Crystal record: In2Ga4ScAlSe12 (P1)

In2Ga4ScAlSe12 was derived from InGa2AlO6 (Cm; itself made from Ga2O3 by substitution) by replacing 50% of the Al by Sc in an ordered pattern, then replacing O by Se.

Method
The geometry is from PBEsol (420 eV cutoff). Single-point runs followed with the hybrid HSEsol. Values from r2SCAN follow a separate relaxation.

Computing times, on virtual CPUs of a shared Intel Xeon (Granite Rapids) server
Method | k-points | One run
PBEsol | 3×3×3 | 5.3 min on 2 CPUs
r2SCAN | 3×3×3 | 1.9 min on 2 CPUs
HSEsol | 2×2×2 | 6.6 min on 4 CPUs
One run is the wall time to compute the 20-atom cell from scratch, at fixed geometry with those k-points, plus any analysis of its bands, orbitals and charges, which differs between methods.

The HSEsol k-mesh misses a band edge, which was reached by a step of 0.16 eV along the PBEsol bands.

Structure
The crystal is triclinic (P1). Its primitive cell in extended XYZ format, in Å:
20
Lattice="-0.0029 -7.7861 0.0013 8.2392 -1.9433 0.0353 -1.8287 -3.8951 7.3238" pbc="T T T"
Se -0.276 -5.869 1.35
Se -0.155 -1.935 1.33
Se 6.95 -7.794 5.116
Se 6.93 -11.663 5.173
Se 1.767 -7.834 4.212
Se 1.762 -3.84 4.214
Se 4.601 -5.831 3.449
Se 4.491 -9.737 3.402
Se 3.446 -5.855 6.572
Se 3.474 -9.712 6.617
Se 2.789 -7.869 0.799
Se 2.778 -3.804 0.817
Sc 2.082 -5.844 2.394
Al 2.048 -9.722 2.485
Ga 4.364 -7.792 5.263
Ga 4.335 -11.668 5.291
Ga -0.046 -7.778 5.933
Ga -0.059 -3.899 5.921
In 6.43 -5.805 1.644
In 6.362 -9.78 1.622

Properties
Band gap (eV): PBEsol gives 0.61, HSEsol gives 1.27, r2SCAN gives 0.89
Formation energy (eV/atom): PBEsol gives −0.629
Volume per atom (Å³): PBEsol gives 23.52, r2SCAN gives 24.29
Harmonic-mean electron mass (m_e): PBEsol gives 0.180

In PBEsol the gap is indirect; the valence edge is mainly Se p; the conduction edge is mainly Se p and Ga s. The machine-learned potential MACE-MPA-0 has no result, as it relaxes the crystal to another structure.